Tetragonal Pb2RuNbO6 from first principles

This crystal was modelled from Sr2RuNbO6 (I4/m; itself made from SrRuO3 by substitution) by replacing Sr by Pb, then rearranging the Nb and Ru atoms into a pattern of space group P4/mcc.

How was it computed?
PBE: plane-wave DFT (VASP), gave the structure
MACE-MPA-0: machine-learned potential, relaxed for itself

Computing times, on virtual CPUs of a shared server
Method | k-points | One run
PBE (VASP) | 6×6×4 | 2.5 min on 12 CPUs
r2SCAN (VASP) | 6×6×4 | 8.9 min on 8 CPUs
MACE-MPA-0 | n/a | under 1 s on 1 CPU
One run is the wall time to compute the 20-atom cell from scratch, at fixed geometry with those k-points, plus any analysis of its bands, orbitals and charges, which differs between methods.

A machine-learned potential finds that this structure, once disturbed, distorts and gains at least 6 meV per atom. PBE often misses the gap of magnetic compounds like this one. Bulk Pb2RuNbO6 (P4/mcc order) was computed with parallel spins. At its relaxed geometry under PBE, one antiparallel start ends about 25 meV per magnetic atom higher, and no other order was tried.

Where are the atoms?
The crystal is tetragonal, P4/mcc (No. 124), with a = 5.675 Å, c = 8.125 Å. Its sites are O 8m (0.274, 0.218, 0), 2a (0, 0, 1/4), 2c (1/2, 1/2, 1/4); Pb 4f (0, 1/2, 1/4); Nb 2b (0, 0, 0); Ru 2d (1/2, 1/2, 0). Nb has 6 O at 1.98 to 2.03 Å; Ru has 6 O at 2.03 to 2.05 Å.

What does the calculation predict?
Formation energy (eV/atom): PBE gives −1.584, MACE-MPA-0 gives −1.651
Spin moment per atom (μB): PBE gives 0.08
Volume per atom (Å³): PBE gives 13.08, MACE-MPA-0 gives 13.28

It has no band gap in PBE.

What is known of its stability?
At 0 K, MACE-MPA-0 finds it unstable, with imaginary vibration at the zone centre (down to 117i cm⁻¹). In PBE another ordering, of space group I4/m, lies 14 meV/atom lower.